Relaxed structures: Ir

Films of Ir with (110) faces were cut to different thicknesses. Each has the bulk's composition, and bare surfaces. The in-plane lattice was held at the bulk's, and all atoms relaxed.

The (110) surface of Ir (Fm-3m), 4.1 Å film, relaxed in r2SCAN (VASP):
3
Lattice="2.7248 0 0 0 3.8534 0 0 0 15.7113" pbc="T T F"
Ir 1.362 1.927 6.608
Ir 0 0 7.856
Ir 1.362 1.927 9.104

The (110) surface of Ir (Fm-3m), 4.1 Å film, relaxed in PBEsol (GPAW):
3
Lattice="2.7078 0 0 0 3.8294 0 0 0 15.7113" pbc="T T F"
Ir 1.354 1.915 6.611
Ir 0 0 7.856
Ir 1.354 1.915 9.1

The (110) surface of Ir (Fm-3m), 8.1 Å film, relaxed in r2SCAN (VASP):
6
Lattice="2.7248 0 0 0 3.8534 0 0 0 19.7783" pbc="T T F"
Ir 1.362 1.927 6.629
Ir 0 0 7.821
Ir 1.362 1.927 9.221
Ir 0 0 10.558
Ir 1.362 1.927 11.958
Ir 0 0 13.15

The (110) surface of Ir (Fm-3m), 8.1 Å film, relaxed in PBEsol (GPAW):
6
Lattice="2.7078 0 0 0 3.8294 0 0 0 19.7783" pbc="T T F"
Ir 1.354 1.915 6.644
Ir 0 0 7.836
Ir 1.354 1.915 9.228
Ir 0 0 10.55
Ir 1.354 1.915 11.942
Ir 0 0 13.135

The (110) surface of Ir (Fm-3m), 12.2 Å film, relaxed in r2SCAN (VASP):
9
Lattice="2.7248 0 0 0 3.8534 0 0 0 23.8453" pbc="T T F"
Ir 1.362 1.927 6.606
Ir 0 0 7.792
Ir 1.362 1.927 9.214
Ir 0 0 10.578
Ir 1.362 1.927 11.923
Ir 0 0 13.267
Ir 1.362 1.927 14.631
Ir 0 0 16.053
Ir 1.362 1.927 17.24

The (110) surface of Ir (Fm-3m), 12.2 Å film, relaxed in PBEsol (GPAW):
9
Lattice="2.7078 0 0 0 3.8294 0 0 0 23.8453" pbc="T T F"
Ir 1.354 1.915 6.632
Ir 0 0 7.819
Ir 1.354 1.915 9.234
Ir 0 0 10.583
Ir 1.354 1.915 11.923
Ir 0 0 13.262
Ir 1.354 1.915 14.611
Ir 0 0 16.026
Ir 1.354 1.915 17.213

The (110) surface of Ir (Fm-3m), 16.3 Å film, relaxed in r2SCAN (VASP):
12
Lattice="2.7248 0 0 0 3.8534 0 0 0 27.9123" pbc="T T F"
Ir 1.362 1.927 6.598
Ir 0 0 7.768
Ir 1.362 1.927 9.21
Ir 0 0 10.557
Ir 1.362 1.927 11.901
Ir 0 0 13.262
Ir 1.362 1.927 14.651
Ir 0 0 16.011
Ir 1.362 1.927 17.356
Ir 0 0 18.703
Ir 1.362 1.927 20.144
Ir 0 0 21.315

The (110) surface of Ir (Fm-3m), 16.3 Å film, relaxed in PBEsol (GPAW):
12
Lattice="2.7078 0 0 0 3.8294 0 0 0 27.9123" pbc="T T F"
Ir 1.354 1.915 6.641
Ir 0 0 7.813
Ir 1.354 1.915 9.242
Ir 0 0 10.576
Ir 1.354 1.915 11.916
Ir 0 0 13.269
Ir 1.354 1.915 14.643
Ir 0 0 15.996
Ir 1.354 1.915 17.336
Ir 0 0 18.67
Ir 1.354 1.915 20.099
Ir 0 0 21.271
